Crystal record: Pd5Zn (P4/mmm)

This crystal was modelled from Pd5Ag (P4/mmm) by replacing Ag by Zn.

VASP relaxed the cell in r2SCAN, with PBE PAW potentials (Zn, Pd), a 500 eV cutoff, Gaussian smearing of 0.1 eV. A copy was also relaxed with PBEsol (VASP) and the machine-learned potential PET-OMAD-S.

Computing times, on virtual CPUs of a shared AMD EPYC server
Method | k-points | One run
r2SCAN (VASP) | 14×14×3 | not given
r2SCAN (GPAW) | 14×14×3 | 3.5 min on 8 CPUs
PBEsol (VASP) | 14×14×3 | not given
PET-OMAD-S | n/a | under 1 s on 1 CPU
One run is the wall time to compute the 6-atom cell from scratch, at fixed geometry with those k-points, plus any analysis of its bands, orbitals and charges, which differs between methods.

The density of states is a broadened average over interpolated bands, and can be 20% or more from the value at the Fermi level itself.

The crystal is tetragonal (P4/mmm). Its primitive cell in JSON:
{"lattice_angstrom": [[2.8088, 0.0, 0.0], [0.0, 2.8088, 0.0], [0.0, 0.0, 11.155]], "species": ["Pd", "Pd", "Pd", "Pd", "Pd", "Zn"], "fractional": [[0.0, 0.0, 0.0], [0.0, 0.0, 0.3492], [0.0, 0.0, 0.6508], [0.5, 0.5, 0.1723], [0.5, 0.5, 0.8277], [0.5, 0.5, 0.5]]}

Property | Method and value
Formation energy (eV/atom) | r2SCAN gives −0.217, PBEsol gives −0.201, PET-OMAD-S gives −0.220
Volume per atom (Å³) | r2SCAN gives 14.67, PBEsol gives 14.27, PET-OMAD-S gives 14.25
Bulk modulus (GPa) | PET-OMAD-S gives 183
Density of states at E_F (states/eV per atom) | r2SCAN gives 1.34, PBEsol gives 1.41

It has no band gap in r2SCAN, and the states at the Fermi level are mainly Pd d.

At 0 K, PET-OMAD-S finds no imaginary vibration in a supercell of 24 atoms.